Relaxed structures: Ta2Nb2CN

Biaxial strain was applied to Ta2Nb2CN in the (0001) plane. Positive strain is tensile. The atoms and the rest of the lattice relaxed, so that the only stress is the imposed one.

Ta2Nb2CN (P3m1), relaxed in optB86b-vdW (VASP):
{"group": "P3m1", "cell": {"a": 3.118, "c": 9.762}, "sites": [["C", "1a", 0, 0, 0.5016], ["N", "1a", 0, 0, 0.998], ["Nb", "1b", "1/3", "2/3", 0.1235], ["Nb", "1c", "2/3", "1/3", 0.3732], ["Ta", "1b", "1/3", "2/3", 0.6288], ["Ta", "1c", "2/3", "1/3", 0.8748]]}

Ta2Nb2CN (P3m1), relaxed in MS-PBEl (VASP):
{"group": "P3m1", "cell": {"a": 3.118, "c": 9.749}, "sites": [["C", "1a", 0, 0, 0.5024], ["N", "1a", 0, 0, 0.9971], ["Nb", "1b", "1/3", "2/3", 0.1222], ["Nb", "1c", "2/3", "1/3", 0.3744], ["Ta", "1b", "1/3", "2/3", 0.6285], ["Ta", "1c", "2/3", "1/3", 0.8753]]}

Ta2Nb2CN (P3m1), relaxed in LDA (SIESTA):
{"group": "P3m1", "cell": {"a": 3.09, "c": 9.654}, "sites": [["C", "1a", 0, 0, 0.5026], ["N", "1a", 0, 0, 0.997], ["Nb", "1b", "1/3", "2/3", 0.1224], ["Nb", "1c", "2/3", "1/3", 0.3737], ["Ta", "1b", "1/3", "2/3", 0.6289], ["Ta", "1c", "2/3", "1/3", 0.8755]]}

Ta2Nb2CN (P3m1), -2% biaxial strain in the (0001) plane, relaxed in r2SCAN (our DFT code):
{"group": "P3m1", "cell": {"a": 3.054, "c": 9.947}, "sites": [["C", "1a", 0, 0, 0.5026], ["N", "1a", 0, 0, 0.9967], ["Nb", "1b", "1/3", "2/3", 0.1253], ["Nb", "1c", "2/3", "1/3", 0.3735], ["Ta", "1b", "1/3", "2/3", 0.6293], ["Ta", "1c", "2/3", "1/3", 0.8726]]}

Ta2Nb2CN (P3m1), -2% biaxial strain in the (0001) plane, relaxed in PBEsol (our DFT code):
{"group": "P3m1", "cell": {"a": 3.043, "c": 9.86}, "sites": [["C", "1a", 0, 0, 0.5018], ["N", "1a", 0, 0, 0.9977], ["Nb", "1b", "1/3", "2/3", 0.124], ["Nb", "1c", "2/3", "1/3", 0.3735], ["Ta", "1b", "1/3", "2/3", 0.6288], ["Ta", "1c", "2/3", "1/3", 0.8742]]}

Ta2Nb2CN (P3m1), -2% biaxial strain in the (0001) plane, relaxed in optB86b-vdW (VASP):
{"group": "P3m1", "cell": {"a": 3.055, "c": 9.917}, "sites": [["C", "1a", 0, 0, 0.5015], ["N", "1a", 0, 0, 0.998], ["Nb", "1b", "1/3", "2/3", 0.1253], ["Nb", "1c", "2/3", "1/3", 0.3728], ["Ta", "1b", "1/3", "2/3", 0.6293], ["Ta", "1c", "2/3", "1/3", 0.873]]}

Ta2Nb2CN (P3m1), -2% biaxial strain in the (0001) plane, relaxed in r2SCAN+SOC (our DFT code):
{"group": "P3m1", "cell": {"a": 3.053, "c": 9.944}, "sites": [["C", "1a", 0, 0, 0.5027], ["N", "1a", 0, 0, 0.9966], ["Nb", "1b", "1/3", "2/3", 0.1253], ["Nb", "1c", "2/3", "1/3", 0.3735], ["Ta", "1b", "1/3", "2/3", 0.6294], ["Ta", "1c", "2/3", "1/3", 0.8725]]}

Ta2Nb2CN (P3m1), -2% biaxial strain in the (0001) plane, relaxed in HSE06 (our DFT code):
{"group": "P3m1", "cell": {"a": 3.042, "c": 9.902}, "sites": [["C", "1a", 0, 0, 0.5014], ["N", "1a", 0, 0, 0.998], ["Nb", "1b", "1/3", "2/3", 0.1244], ["Nb", "1c", "2/3", "1/3", 0.3736], ["Ta", "1b", "1/3", "2/3", 0.6284], ["Ta", "1c", "2/3", "1/3", 0.8742]]}

Ta2Nb2CN (P3m1), -1% biaxial strain in the (0001) plane, relaxed in r2SCAN (our DFT code):
{"group": "P3m1", "cell": {"a": 3.085, "c": 9.869}, "sites": [["C", "1a", 0, 0, 0.5026], ["N", "1a", 0, 0, 0.9967], ["Nb", "1b", "1/3", "2/3", 0.1244], ["Nb", "1c", "2/3", "1/3", 0.3736], ["Ta", "1b", "1/3", "2/3", 0.6291], ["Ta", "1c", "2/3", "1/3", 0.8735]]}

Ta2Nb2CN (P3m1), -1% biaxial strain in the (0001) plane, relaxed in PBEsol (our DFT code):
{"group": "P3m1", "cell": {"a": 3.074, "c": 9.783}, "sites": [["C", "1a", 0, 0, 0.5018], ["N", "1a", 0, 0, 0.9977], ["Nb", "1b", "1/3", "2/3", 0.123], ["Nb", "1c", "2/3", "1/3", 0.3737], ["Ta", "1b", "1/3", "2/3", 0.6285], ["Ta", "1c", "2/3", "1/3", 0.8751]]}

Ta2Nb2CN (P3m1), -1% biaxial strain in the (0001) plane, relaxed in optB86b-vdW (VASP):
{"group": "P3m1", "cell": {"a": 3.087, "c": 9.837}, "sites": [["C", "1a", 0, 0, 0.5016], ["N", "1a", 0, 0, 0.998], ["Nb", "1b", "1/3", "2/3", 0.1245], ["Nb", "1c", "2/3", "1/3", 0.373], ["Ta", "1b", "1/3", "2/3", 0.6291], ["Ta", "1c", "2/3", "1/3", 0.8739]]}

Ta2Nb2CN (P3m1), -1% biaxial strain in the (0001) plane, relaxed in r2SCAN+SOC (our DFT code):
{"group": "P3m1", "cell": {"a": 3.084, "c": 9.867}, "sites": [["C", "1a", 0, 0, 0.5026], ["N", "1a", 0, 0, 0.9967], ["Nb", "1b", "1/3", "2/3", 0.1245], ["Nb", "1c", "2/3", "1/3", 0.3736], ["Ta", "1b", "1/3", "2/3", 0.6292], ["Ta", "1c", "2/3", "1/3", 0.8734]]}

Ta2Nb2CN (P3m1), -1% biaxial strain in the (0001) plane, relaxed in HSE06 (our DFT code):
{"group": "P3m1", "cell": {"a": 3.073, "c": 9.832}, "sites": [["C", "1a", 0, 0, 0.5014], ["N", "1a", 0, 0, 0.998], ["Nb", "1b", "1/3", "2/3", 0.1238], ["Nb", "1c", "2/3", "1/3", 0.3735], ["Ta", "1b", "1/3", "2/3", 0.6283], ["Ta", "1c", "2/3", "1/3", 0.8749]]}

Ta2Nb2CN (P3m1), +1% biaxial strain in the (0001) plane, relaxed in r2SCAN (our DFT code):
{"group": "P3m1", "cell": {"a": 3.148, "c": 9.722}, "sites": [["C", "1a", 0, 0, 0.5026], ["N", "1a", 0, 0, 0.9967], ["Nb", "1b", "1/3", "2/3", 0.1226], ["Nb", "1c", "2/3", "1/3", 0.374], ["Ta", "1b", "1/3", "2/3", 0.6287], ["Ta", "1c", "2/3", "1/3", 0.8753]]}

Ta2Nb2CN (P3m1), +1% biaxial strain in the (0001) plane, relaxed in PBEsol (our DFT code):
{"group": "P3m1", "cell": {"a": 3.136, "c": 9.645}, "sites": [["C", "1a", 0, 0, 0.5019], ["N", "1a", 0, 0, 0.9977], ["Nb", "1b", "1/3", "2/3", 0.1215], ["Nb", "1c", "2/3", "1/3", 0.3743], ["Ta", "1b", "1/3", "2/3", 0.6279], ["Ta", "1c", "2/3", "1/3", 0.8767]]}

Ta2Nb2CN (P3m1), +1% biaxial strain in the (0001) plane, relaxed in optB86b-vdW (VASP):
{"group": "P3m1", "cell": {"a": 3.149, "c": 9.693}, "sites": [["C", "1a", 0, 0, 0.5017], ["N", "1a", 0, 0, 0.9979], ["Nb", "1b", "1/3", "2/3", 0.1226], ["Nb", "1c", "2/3", "1/3", 0.3736], ["Ta", "1b", "1/3", "2/3", 0.6285], ["Ta", "1c", "2/3", "1/3", 0.8757]]}

Ta2Nb2CN (P3m1), +1% biaxial strain in the (0001) plane, relaxed in r2SCAN+SOC (our DFT code):
{"group": "P3m1", "cell": {"a": 3.147, "c": 9.721}, "sites": [["C", "1a", 0, 0, 0.5027], ["N", "1a", 0, 0, 0.9967], ["Nb", "1b", "1/3", "2/3", 0.1226], ["Nb", "1c", "2/3", "1/3", 0.3741], ["Ta", "1b", "1/3", "2/3", 0.6287], ["Ta", "1c", "2/3", "1/3", 0.8753]]}

Ta2Nb2CN (P3m1), +1% biaxial strain in the (0001) plane, relaxed in HSE06 (our DFT code):
{"group": "P3m1", "cell": {"a": 3.135, "c": 9.7}, "sites": [["C", "1a", 0, 0, 0.5015], ["N", "1a", 0, 0, 0.9979], ["Nb", "1b", "1/3", "2/3", 0.1222], ["Nb", "1c", "2/3", "1/3", 0.3743], ["Ta", "1b", "1/3", "2/3", 0.6276], ["Ta", "1c", "2/3", "1/3", 0.8764]]}

Ta2Nb2CN (P3m1), +2% biaxial strain in the (0001) plane, relaxed in r2SCAN (our DFT code):
{"group": "P3m1", "cell": {"a": 3.179, "c": 9.655}, "sites": [["C", "1a", 0, 0, 0.5027], ["N", "1a", 0, 0, 0.9967], ["Nb", "1b", "1/3", "2/3", 0.1217], ["Nb", "1c", "2/3", "1/3", 0.3744], ["Ta", "1b", "1/3", "2/3", 0.6283], ["Ta", "1c", "2/3", "1/3", 0.8762]]}

Ta2Nb2CN (P3m1), +2% biaxial strain in the (0001) plane, relaxed in PBEsol (our DFT code):
{"group": "P3m1", "cell": {"a": 3.168, "c": 9.58}, "sites": [["C", "1a", 0, 0, 0.502], ["N", "1a", 0, 0, 0.9976], ["Nb", "1b", "1/3", "2/3", 0.1209], ["Nb", "1c", "2/3", "1/3", 0.3746], ["Ta", "1b", "1/3", "2/3", 0.6277], ["Ta", "1c", "2/3", "1/3", 0.8773]]}

Ta2Nb2CN (P3m1), +2% biaxial strain in the (0001) plane, relaxed in optB86b-vdW (VASP):
{"group": "P3m1", "cell": {"a": 3.18, "c": 9.626}, "sites": [["C", "1a", 0, 0, 0.5017], ["N", "1a", 0, 0, 0.9979], ["Nb", "1b", "1/3", "2/3", 0.1219], ["Nb", "1c", "2/3", "1/3", 0.3739], ["Ta", "1b", "1/3", "2/3", 0.6282], ["Ta", "1c", "2/3", "1/3", 0.8763]]}

Ta2Nb2CN (P3m1), +2% biaxial strain in the (0001) plane, relaxed in r2SCAN+SOC (our DFT code):
{"group": "P3m1", "cell": {"a": 3.178, "c": 9.655}, "sites": [["C", "1a", 0, 0, 0.5027], ["N", "1a", 0, 0, 0.9967], ["Nb", "1b", "1/3", "2/3", 0.1218], ["Nb", "1c", "2/3", "1/3", 0.3744], ["Ta", "1b", "1/3", "2/3", 0.6283], ["Ta", "1c", "2/3", "1/3", 0.8762]]}

Ta2Nb2CN (P3m1), +2% biaxial strain in the (0001) plane, relaxed in MS-PBEl (VASP):
{"group": "P3m1", "cell": {"a": 3.18, "c": 9.617}, "sites": [["C", "1a", 0, 0, 0.5025], ["N", "1a", 0, 0, 0.9971], ["Nb", "1b", "1/3", "2/3", 0.1208], ["Nb", "1c", "2/3", "1/3", 0.375], ["Ta", "1b", "1/3", "2/3", 0.628], ["Ta", "1c", "2/3", "1/3", 0.8767]]}

Ta2Nb2CN (P3m1), +2% biaxial strain in the (0001) plane, relaxed in HSE06 (our DFT code):
{"group": "P3m1", "cell": {"a": 3.166, "c": 9.628}, "sites": [["C", "1a", 0, 0, 0.5015], ["N", "1a", 0, 0, 0.9979], ["Nb", "1b", "1/3", "2/3", 0.1211], ["Nb", "1c", "2/3", "1/3", 0.3747], ["Ta", "1b", "1/3", "2/3", 0.6272], ["Ta", "1c", "2/3", "1/3", 0.8775]]}

Ta2Nb2CN (P3m1), +2% biaxial strain in the (0001) plane, relaxed in LDA (SIESTA):
{"group": "P3m1", "cell": {"a": 3.151, "c": 9.52}, "sites": [["C", "1a", 0, 0, 0.5027], ["N", "1a", 0, 0, 0.9969], ["Nb", "1b", "1/3", "2/3", 0.1211], ["Nb", "1c", "2/3", "1/3", 0.3742], ["Ta", "1b", "1/3", "2/3", 0.6283], ["Ta", "1c", "2/3", "1/3", 0.8767]]}

Ta2Nb2CN (P3m1), +2% biaxial strain in the (0001) plane, other dimensions held, relaxed in r2SCAN (our DFT code):
{"group": "P3m1", "cell": {"a": 3.179, "c": 9.793}, "sites": [["C", "1a", 0, 0, 0.503], ["N", "1a", 0, 0, 0.9963], ["Nb", "1b", "1/3", "2/3", 0.1213], ["Nb", "1c", "2/3", "1/3", 0.3752], ["Ta", "1b", "1/3", "2/3", 0.628], ["Ta", "1c", "2/3", "1/3", 0.8762]]}

Ta2Nb2CN (P3m1), +2% biaxial strain in the (0001) plane, other dimensions held, relaxed in PBEsol (our DFT code):
{"group": "P3m1", "cell": {"a": 3.168, "c": 9.711}, "sites": [["C", "1a", 0, 0, 0.5023], ["N", "1a", 0, 0, 0.9973], ["Nb", "1b", "1/3", "2/3", 0.1204], ["Nb", "1c", "2/3", "1/3", 0.3753], ["Ta", "1b", "1/3", "2/3", 0.6273], ["Ta", "1c", "2/3", "1/3", 0.8774]]}

Ta2Nb2CN (P3m1), +2% biaxial strain in the (0001) plane, other dimensions held, relaxed in optB86b-vdW (VASP):
{"group": "P3m1", "cell": {"a": 3.18, "c": 9.762}, "sites": [["C", "1a", 0, 0, 0.502], ["N", "1a", 0, 0, 0.9976], ["Nb", "1b", "1/3", "2/3", 0.1215], ["Nb", "1c", "2/3", "1/3", 0.3746], ["Ta", "1b", "1/3", "2/3", 0.6279], ["Ta", "1c", "2/3", "1/3", 0.8764]]}

Ta2Nb2CN (P3m1), +2% biaxial strain in the (0001) plane, other dimensions held, relaxed in r2SCAN+SOC (our DFT code):
{"group": "P3m1", "cell": {"a": 3.178, "c": 9.792}, "sites": [["C", "1a", 0, 0, 0.503], ["N", "1a", 0, 0, 0.9963], ["Nb", "1b", "1/3", "2/3", 0.1214], ["Nb", "1c", "2/3", "1/3", 0.3751], ["Ta", "1b", "1/3", "2/3", 0.628], ["Ta", "1c", "2/3", "1/3", 0.8762]]}

Ta2Nb2CN (P3m1), +2% biaxial strain in the (0001) plane, other dimensions held, relaxed in HSE06 (our DFT code):
{"group": "P3m1", "cell": {"a": 3.166, "c": 9.765}, "sites": [["C", "1a", 0, 0, 0.5018], ["N", "1a", 0, 0, 0.9976], ["Nb", "1b", "1/3", "2/3", 0.1209], ["Nb", "1c", "2/3", "1/3", 0.3754], ["Ta", "1b", "1/3", "2/3", 0.6269], ["Ta", "1c", "2/3", "1/3", 0.8774]]}
